Relaxed structures: Zr2PdNiZn2In2

In Zr2PdNiZn2In2, every Zr atom was replaced by Ti or Nb. Each began in the structure of Zr2PdNiZn2In2, and the atoms and the lattice relaxed within its symmetry.

Zr2PdNiZn2In2 (P-4m2), relaxed in r2SCAN (our DFT code):
{"group": "P-4m2", "cell": {"a": 4.576, "c": 6.533}, "sites": [["In", "2g", 0, 0.5, 0.7546], ["Ni", "1a", 0, 0, 0], ["Pd", "1c", 0.5, 0.5, 0.5], ["Zn", "1b", 0.5, 0.5, 0], ["Zn", "1d", 0, 0, 0.5], ["Zr", "2g", 0, 0.5, 0.2396]]}

Zr2PdNiZn2In2 (P-4m2), relaxed in PBEsol (our DFT code):
{"group": "P-4m2", "cell": {"a": 4.544, "c": 6.486}, "sites": [["In", "2g", 0, 0.5, 0.7547], ["Ni", "1a", 0, 0, 0], ["Pd", "1c", 0.5, 0.5, 0.5], ["Zn", "1b", 0.5, 0.5, 0], ["Zn", "1d", 0, 0, 0.5], ["Zr", "2g", 0, 0.5, 0.2399]]}

Zr2PdNiZn2In2 (P-4m2), relaxed in LDA (VASP):
{"group": "P-4m2", "cell": {"a": 4.503, "c": 6.432}, "sites": [["In", "2g", 0, 0.5, 0.7551], ["Ni", "1a", 0, 0, 0], ["Pd", "1c", 0.5, 0.5, 0.5], ["Zn", "1b", 0.5, 0.5, 0], ["Zn", "1d", 0, 0, 0.5], ["Zr", "2g", 0, 0.5, 0.2397]]}

Zr2PdNiZn2In2 (P-4m2), relaxed in BEEF-vdW (VASP):
{"group": "P-4m2", "cell": {"a": 4.632, "c": 6.634}, "sites": [["In", "2g", 0, 0.5, 0.755], ["Ni", "1a", 0, 0, 0], ["Pd", "1c", 0.5, 0.5, 0.5], ["Zn", "1b", 0.5, 0.5, 0], ["Zn", "1d", 0, 0, 0.5], ["Zr", "2g", 0, 0.5, 0.2395]]}

Zr2PdNiZn2In2 (P-4m2), relaxed in r2SCAN+rVV10 (our DFT code):
{"group": "P-4m2", "cell": {"a": 4.558, "c": 6.507}, "sites": [["In", "2g", 0, 0.5, 0.7546], ["Ni", "1a", 0, 0, 0], ["Pd", "1c", 0.5, 0.5, 0.5], ["Zn", "1b", 0.5, 0.5, 0], ["Zn", "1d", 0, 0, 0.5], ["Zr", "2g", 0, 0.5, 0.2397]]}

Zr2PdNiZn2In2 (P-4m2), relaxed in HSE06 (our DFT code):
{"group": "P-4m2", "cell": {"a": 4.542, "c": 6.662}, "sites": [["In", "2g", 0, 0.5, 0.7554], ["Ni", "1a", 0, 0, 0], ["Pd", "1c", 0.5, 0.5, 0.5], ["Zn", "1b", 0.5, 0.5, 0], ["Zn", "1d", 0, 0, 0.5], ["Zr", "2g", 0, 0.5, 0.2393]]}

Zr2PdNiZn2In2 (P-4m2), relaxed in HISS (our DFT code):
{"group": "P-4m2", "cell": {"a": 4.531, "c": 6.634}, "sites": [["In", "2g", 0, 0.5, 0.7556], ["Ni", "1a", 0, 0, 0], ["Pd", "1c", 0.5, 0.5, 0.5], ["Zn", "1b", 0.5, 0.5, 0], ["Zn", "1d", 0, 0, 0.5], ["Zr", "2g", 0, 0.5, 0.2391]]}

Zr2PdNiZn2In2 (P-4m2), relaxed in vdW-DF-cx (SIESTA):
{"group": "P-4m2", "cell": {"a": 4.567, "c": 6.502}, "sites": [["In", "2g", 0, 0.5, 0.7546], ["Ni", "1a", 0, 0, 0], ["Pd", "1c", 0.5, 0.5, 0.5], ["Zn", "1b", 0.5, 0.5, 0], ["Zn", "1d", 0, 0, 0.5], ["Zr", "2g", 0, 0.5, 0.2406]]}

Ti2PdNiZn2In2 (P-4m2), relaxed in PBEsol (our DFT code):
{"group": "P-4m2", "cell": {"a": 4.411, "c": 6.342}, "sites": [["In", "2g", 0, 0.5, 0.7573], ["Ni", "1a", 0, 0, 0], ["Pd", "1c", 0.5, 0.5, 0.5], ["Ti", "2g", 0, 0.5, 0.2393], ["Zn", "1b", 0.5, 0.5, 0], ["Zn", "1d", 0, 0, 0.5]]}

Ti2PdNiZn2In2 (P-4m2), relaxed in LDA (VASP):
{"group": "P-4m2", "cell": {"a": 4.365, "c": 6.285}, "sites": [["In", "2g", 0, 0.5, 0.7579], ["Ni", "1a", 0, 0, 0], ["Pd", "1c", 0.5, 0.5, 0.5], ["Ti", "2g", 0, 0.5, 0.2392], ["Zn", "1b", 0.5, 0.5, 0], ["Zn", "1d", 0, 0, 0.5]]}

Ti2PdNiZn2In2 (P-4m2), relaxed in BEEF-vdW (VASP):
{"group": "P-4m2", "cell": {"a": 4.501, "c": 6.48}, "sites": [["In", "2g", 0, 0.5, 0.7573], ["Ni", "1a", 0, 0, 0], ["Pd", "1c", 0.5, 0.5, 0.5], ["Ti", "2g", 0, 0.5, 0.2388], ["Zn", "1b", 0.5, 0.5, 0], ["Zn", "1d", 0, 0, 0.5]]}

Ti2PdNiZn2In2 (P-4m2), relaxed in r2SCAN+rVV10 (our DFT code):
{"group": "P-4m2", "cell": {"a": 4.423, "c": 6.345}, "sites": [["In", "2g", 0, 0.5, 0.7572], ["Ni", "1a", 0, 0, 0], ["Pd", "1c", 0.5, 0.5, 0.5], ["Ti", "2g", 0, 0.5, 0.2394], ["Zn", "1b", 0.5, 0.5, 0], ["Zn", "1d", 0, 0, 0.5]]}

Ti2PdNiZn2In2 (P-4m2), relaxed in HSE06 (our DFT code):
{"group": "P-4m2", "cell": {"a": 4.398, "c": 6.526}, "sites": [["In", "2g", 0, 0.5, 0.7577], ["Ni", "1a", 0, 0, 0], ["Pd", "1c", 0.5, 0.5, 0.5], ["Ti", "2g", 0, 0.5, 0.2378], ["Zn", "1b", 0.5, 0.5, 0], ["Zn", "1d", 0, 0, 0.5]]}

Ti2PdNiZn2In2 (P-4m2), relaxed in HISS (our DFT code):
{"group": "P-4m2", "cell": {"a": 4.385, "c": 6.485}, "sites": [["In", "2g", 0, 0.5, 0.7578], ["Ni", "1a", 0, 0, 0], ["Pd", "1c", 0.5, 0.5, 0.5], ["Ti", "2g", 0, 0.5, 0.2372], ["Zn", "1b", 0.5, 0.5, 0], ["Zn", "1d", 0, 0, 0.5]]}

Ti2PdNiZn2In2 (P-4m2), relaxed in vdW-DF-cx (SIESTA):
{"group": "P-4m2", "cell": {"a": 4.443, "c": 6.366}, "sites": [["In", "2g", 0, 0.5, 0.7565], ["Ni", "1a", 0, 0, 0], ["Pd", "1c", 0.5, 0.5, 0.5], ["Ti", "2g", 0, 0.5, 0.2397], ["Zn", "1b", 0.5, 0.5, 0], ["Zn", "1d", 0, 0, 0.5]]}

Nb2PdNiZn2In2 (P-4m2), unstable to distortion according to a learned potential, relaxed in PBEsol (our DFT code):
{"group": "P-4m2", "cell": {"a": 4.152, "c": 7.402}, "sites": [["In", "2g", 0, 0.5, 0.7585], ["Nb", "2g", 0, 0.5, 0.2369], ["Ni", "1a", 0, 0, 0], ["Pd", "1c", 0.5, 0.5, 0.5], ["Zn", "1b", 0.5, 0.5, 0], ["Zn", "1d", 0, 0, 0.5]]}

Nb2PdNiZn2In2 (P-4m2), unstable to distortion according to a learned potential, relaxed in LDA (VASP):
{"group": "P-4m2", "cell": {"a": 4.125, "c": 7.338}, "sites": [["In", "2g", 0, 0.5, 0.7591], ["Nb", "2g", 0, 0.5, 0.2369], ["Ni", "1a", 0, 0, 0], ["Pd", "1c", 0.5, 0.5, 0.5], ["Zn", "1b", 0.5, 0.5, 0], ["Zn", "1d", 0, 0, 0.5]]}

Nb2PdNiZn2In2 (P-4m2), unstable to distortion according to a learned potential, relaxed in BEEF-vdW (VASP):
{"group": "P-4m2", "cell": {"a": 4.199, "c": 7.697}, "sites": [["In", "2g", 0, 0.5, 0.759], ["Nb", "2g", 0, 0.5, 0.2377], ["Ni", "1a", 0, 0, 0], ["Pd", "1c", 0.5, 0.5, 0.5], ["Zn", "1b", 0.5, 0.5, 0], ["Zn", "1d", 0, 0, 0.5]]}

Nb2PdNiZn2In2 (P-4m2), unstable to distortion according to a learned potential, relaxed in r2SCAN+rVV10 (our DFT code):
{"group": "P-4m2", "cell": {"a": 4.228, "c": 7.183}, "sites": [["In", "2g", 0, 0.5, 0.7584], ["Nb", "2g", 0, 0.5, 0.2361], ["Ni", "1a", 0, 0, 0], ["Pd", "1c", 0.5, 0.5, 0.5], ["Zn", "1b", 0.5, 0.5, 0], ["Zn", "1d", 0, 0, 0.5]]}

Nb2PdNiZn2In2 (P-4m2), unstable to distortion according to a learned potential, relaxed in vdW-DF-cx (SIESTA):
{"group": "P-4m2", "cell": {"a": 4.147, "c": 7.533}, "sites": [["In", "2g", 0, 0.5, 0.7582], ["Nb", "2g", 0, 0.5, 0.2388], ["Ni", "1a", 0, 0, 0], ["Pd", "1c", 0.5, 0.5, 0.5], ["Zn", "1b", 0.5, 0.5, 0], ["Zn", "1d", 0, 0, 0.5]]}

Ti2PdNiZn2In2 (P-4m2), held on the lattice of Zr2PdNiZn2In2, relaxed in r2SCAN (our DFT code):
{"group": "P-4m2", "cell": {"a": 4.576, "c": 6.533}, "sites": [["In", "2g", 0, 0.5, 0.7565], ["Ni", "1a", 0, 0, 0], ["Pd", "1c", 0.5, 0.5, 0.5], ["Ti", "2g", 0, 0.5, 0.239], ["Zn", "1b", 0.5, 0.5, 0], ["Zn", "1d", 0, 0, 0.5]]}

Ti2PdNiZn2In2 (P-4m2), held on the lattice of Zr2PdNiZn2In2, relaxed in PBEsol (our DFT code):
{"group": "P-4m2", "cell": {"a": 4.544, "c": 6.487}, "sites": [["In", "2g", 0, 0.5, 0.7566], ["Ni", "1a", 0, 0, 0], ["Pd", "1c", 0.5, 0.5, 0.5], ["Ti", "2g", 0, 0.5, 0.2392], ["Zn", "1b", 0.5, 0.5, 0], ["Zn", "1d", 0, 0, 0.5]]}

Ti2PdNiZn2In2 (P-4m2), held on the lattice of Zr2PdNiZn2In2, relaxed in LDA (VASP):
{"group": "P-4m2", "cell": {"a": 4.503, "c": 6.433}, "sites": [["In", "2g", 0, 0.5, 0.7571], ["Ni", "1a", 0, 0, 0], ["Pd", "1c", 0.5, 0.5, 0.5], ["Ti", "2g", 0, 0.5, 0.2391], ["Zn", "1b", 0.5, 0.5, 0], ["Zn", "1d", 0, 0, 0.5]]}

Ti2PdNiZn2In2 (P-4m2), held on the lattice of Zr2PdNiZn2In2, relaxed in BEEF-vdW (VASP):
{"group": "P-4m2", "cell": {"a": 4.632, "c": 6.634}, "sites": [["In", "2g", 0, 0.5, 0.7568], ["Ni", "1a", 0, 0, 0], ["Pd", "1c", 0.5, 0.5, 0.5], ["Ti", "2g", 0, 0.5, 0.2381], ["Zn", "1b", 0.5, 0.5, 0], ["Zn", "1d", 0, 0, 0.5]]}

Ti2PdNiZn2In2 (P-4m2), held on the lattice of Zr2PdNiZn2In2, relaxed in r2SCAN+rVV10 (our DFT code):
{"group": "P-4m2", "cell": {"a": 4.558, "c": 6.507}, "sites": [["In", "2g", 0, 0.5, 0.7565], ["Ni", "1a", 0, 0, 0], ["Pd", "1c", 0.5, 0.5, 0.5], ["Ti", "2g", 0, 0.5, 0.2392], ["Zn", "1b", 0.5, 0.5, 0], ["Zn", "1d", 0, 0, 0.5]]}

Ti2PdNiZn2In2 (P-4m2), held on the lattice of Zr2PdNiZn2In2, relaxed in HSE06 (our DFT code):
{"group": "P-4m2", "cell": {"a": 4.542, "c": 6.662}, "sites": [["In", "2g", 0, 0.5, 0.757], ["Ni", "1a", 0, 0, 0], ["Pd", "1c", 0.5, 0.5, 0.5], ["Ti", "2g", 0, 0.5, 0.2375], ["Zn", "1b", 0.5, 0.5, 0], ["Zn", "1d", 0, 0, 0.5]]}

Ti2PdNiZn2In2 (P-4m2), held on the lattice of Zr2PdNiZn2In2, relaxed in HISS (our DFT code):
{"group": "P-4m2", "cell": {"a": 4.531, "c": 6.634}, "sites": [["In", "2g", 0, 0.5, 0.7572], ["Ni", "1a", 0, 0, 0], ["Pd", "1c", 0.5, 0.5, 0.5], ["Ti", "2g", 0, 0.5, 0.2364], ["Zn", "1b", 0.5, 0.5, 0], ["Zn", "1d", 0, 0, 0.5]]}

Ti2PdNiZn2In2 (P-4m2), held on the lattice of Zr2PdNiZn2In2, relaxed in vdW-DF-cx (SIESTA):
{"group": "P-4m2", "cell": {"a": 4.568, "c": 6.5}, "sites": [["In", "2g", 0, 0.5, 0.7563], ["Ni", "1a", 0, 0, 0], ["Pd", "1c", 0.5, 0.5, 0.5], ["Ti", "2g", 0, 0.5, 0.2404], ["Zn", "1b", 0.5, 0.5, 0], ["Zn", "1d", 0, 0, 0.5]]}
